Trigonal Cd6SSe3Te2 from first principles

Cd6SSe3Te2 was built from Ge6SSe3Te2 (Cm; itself made from GeTe by substitution) by replacing Ge by Cd.

How was it computed?
The geometry is from PBEsol (our DFT code, 420 eV cutoff) under symmetry constraints.

Computing times, on virtual CPUs of a shared Intel Xeon (Granite Rapids) server
Method | k-points | One run
PBEsol (our DFT code) | 8×8×2 | 4 min on 1 CPU
HSE03 (VASP) | 5×5×1 | not given
One run is the wall time to compute the 12-atom cell from scratch, at fixed geometry with those k-points, plus any analysis of its bands, orbitals and charges, which differs between methods.

A machine-learned potential finds that this structure, once disturbed, distorts and gains at least 50 meV per atom. The density of states is a broadened average over interpolated bands, and can be 20% or more from the value at the Fermi level itself. The formation energy's elemental references include the S8 molecule.

Where are the atoms?
Trigonal, P3m1 (No. 156), with a = 4.019 Å, c = 20.023 Å
S 1c (2/3, 1/3, 0.0711)
Cd 1a (0, 0, 0.9940), 1b (1/3, 2/3, 0.1418), 1c (2/3, 1/3, 0.3283), 1a (0, 0, 0.5150), 1b (1/3, 2/3, 0.6751), 1c (2/3, 1/3, 0.8347)
Se 1c (2/3, 1/3, 0.5924), 1a (0, 0, 0.7540), 1b (1/3, 2/3, 0.9155)
Te 1a (0, 0, 0.2373), 1b (1/3, 2/3, 0.4197)

What is known of its stability?
At 0 K, PBEsol finds no imaginary vibration at the zone centre.

What does the calculation predict?
Property | PBEsol
Formation energy (eV/atom) | −0.402
Volume per atom (Å³) | 23.34
Bulk modulus (GPa) | 67
Density of states within 0.4 eV of E_F (states/eV per atom) | 0.20
Shear modulus (GPa) | 27
Debye temperature from elasticity (K) | 226
Highest phonon at Γ (cm⁻¹) | 205

It has no band gap in PBEsol, and the states at the Fermi level are mainly Te p and Cd s. The machine-learned potential MACE-MPA-0 has no result, as it relaxes the crystal to another structure.